VPt3Se8 (P-3m1)

VPt3Se8 was modelled from PtSe2 (P-3m1) by replacing 25% of the Pt by V in an ordered pattern.

How was it computed?
VASP relaxed the cell in PBE+D3(BJ), with PBE PAW potentials (V_sv, Se, Pt), a 500 eV cutoff, Gaussian smearing of 0.1 eV.

Computing times, on virtual CPUs of a shared server
Method | k-points | One run
PBE+D3(BJ) (VASP) | 6×5×5 | 2 min on 6 CPUs
One run is the wall time to compute the 12-atom cell from scratch, at fixed geometry with those k-points, plus any analysis of its bands, orbitals and charges, which differs between methods.

The density of states is a broadened average over interpolated bands, and can be 20% or more from the value at the Fermi level itself. The spins were started parallel, and another order may lie lower.

Where are the atoms?
Trigonal, P-3m1 (No. 164), with a = 7.419 Å, c = 5.036 Å
Se 6i (0.1661, 0.3322, 0.267), 2d (2/3, 1/3, 0.258)
V 1a (0, 0, 0)
Pt 3e (0, 1/2, 0)

What does the calculation predict?
Property | PBE+D3(BJ)
Formation energy (eV/atom) | −0.396
Spin moment per atom (μB) | 0.14
Volume per atom (Å³) | 20.01
Density of states within 0.4 eV of E_F (states/eV per atom) | 0.38

It has no band gap in PBE+D3(BJ), and the states at the Fermi level are mainly V d and Se p.